Relaxed structures: Cs2Li4UO6

In Cs2Li4UO6, every U atom was replaced by Mo, W or Re. Each began in the structure of Cs2Li4UO6, and the atoms and the lattice relaxed within its symmetry.

Cs2Li4MoO6 (P-3m1), unstable to distortion according to a learned potential, relaxed in PBEsol:
{"group": "P-3m1", "cell": {"a": 5.9, "c": 5.574}, "sites": [["Cs", "2d", "1/3", "2/3", 0.5785], ["Li", "1b", 0, 0, 0.5], ["Li", "3e", 0, 0.5, 0], ["Mo", "1a", 0, 0, 0], ["O", "6i", 0.1553, 0.3105, 0.1961]]}

Cs2Li4MoO6 (P-3m1), unstable to distortion according to a learned potential, relaxed in r2SCAN:
{"group": "P-3m1", "cell": {"a": 5.936, "c": 5.619}, "sites": [["Cs", "2d", "1/3", "2/3", 0.5817], ["Li", "1b", 0, 0, 0.5], ["Li", "3e", 0, 0.5, 0], ["Mo", "1a", 0, 0, 0], ["O", "6i", 0.1547, 0.3094, 0.1939]]}

Cs2Li4WO6 (P-3m1), unstable to distortion according to a learned potential, relaxed in PBEsol:
{"group": "P-3m1", "cell": {"a": 5.918, "c": 5.593}, "sites": [["Cs", "2d", "1/3", "2/3", 0.5768], ["Li", "1b", 0, 0, 0.5], ["Li", "3e", 0, 0.5, 0], ["O", "6i", 0.1553, 0.3105, 0.1958], ["W", "1a", 0, 0, 0]]}

Cs2Li4WO6 (P-3m1), unstable to distortion according to a learned potential, relaxed in r2SCAN:
{"group": "P-3m1", "cell": {"a": 5.95, "c": 5.636}, "sites": [["Cs", "2d", "1/3", "2/3", 0.5801], ["Li", "1b", 0, 0, 0.5], ["Li", "3e", 0, 0.5, 0], ["O", "6i", 0.1546, 0.3092, 0.1935], ["W", "1a", 0, 0, 0]]}

Cs2Li4ReO6 (P-3m1), spin-polarized, unstable to distortion according to a learned potential, relaxed in PBEsol:
{"group": "P-3m1", "cell": {"a": 5.915, "c": 5.559}, "sites": [["Cs", "2d", "1/3", "2/3", 0.5755], ["Li", "1b", 0, 0, 0.5], ["Li", "3e", 0, 0.5, 0], ["O", "6i", 0.1552, 0.3104, 0.1956], ["Re", "1a", 0, 0, 0]]}

Cs2Li4ReO6 (P-3m1), spin-polarized, unstable to distortion according to a learned potential, relaxed in r2SCAN:
{"group": "P-3m1", "cell": {"a": 5.961, "c": 5.578}, "sites": [["Cs", "2d", "1/3", "2/3", 0.5803], ["Li", "1b", 0, 0, 0.5], ["Li", "3e", 0, 0.5, 0], ["O", "6i", 0.1556, 0.3112, 0.1913], ["Re", "1a", 0, 0, 0]]}

Cs2Li4ReO6 (P-3m1), held on the lattice of Cs2Li4UO6, spin-polarized, relaxed in HSE06:
{"group": "P-3m1", "cell": {"a": 6.175, "c": 5.8}, "sites": [["Cs", "2d", "1/3", "2/3", 0.5528], ["Li", "1b", 0, 0, 0.5], ["Li", "3e", 0, 0.5, 0], ["O", "6i", 0.1508, 0.3015, 0.1833], ["Re", "1a", 0, 0, 0]]}

Cs2Li4ReO6 (P-3m1), held on the lattice of Cs2Li4UO6, spin-polarized, relaxed in PBEsol:
{"group": "P-3m1", "cell": {"a": 6.142, "c": 5.752}, "sites": [["Cs", "2d", "1/3", "2/3", 0.5511], ["Li", "1b", 0, 0, 0.5], ["Li", "3e", 0, 0.5, 0], ["O", "6i", 0.151, 0.302, 0.1886], ["Re", "1a", 0, 0, 0]]}

Cs2Li4ReO6 (P-3m1), held on the lattice of Cs2Li4UO6, spin-polarized, relaxed in r2SCAN:
{"group": "P-3m1", "cell": {"a": 6.183, "c": 5.797}, "sites": [["Cs", "2d", "1/3", "2/3", 0.5583], ["Li", "1b", 0, 0, 0.5], ["Li", "3e", 0, 0.5, 0], ["O", "6i", 0.1515, 0.3031, 0.1844], ["Re", "1a", 0, 0, 0]]}
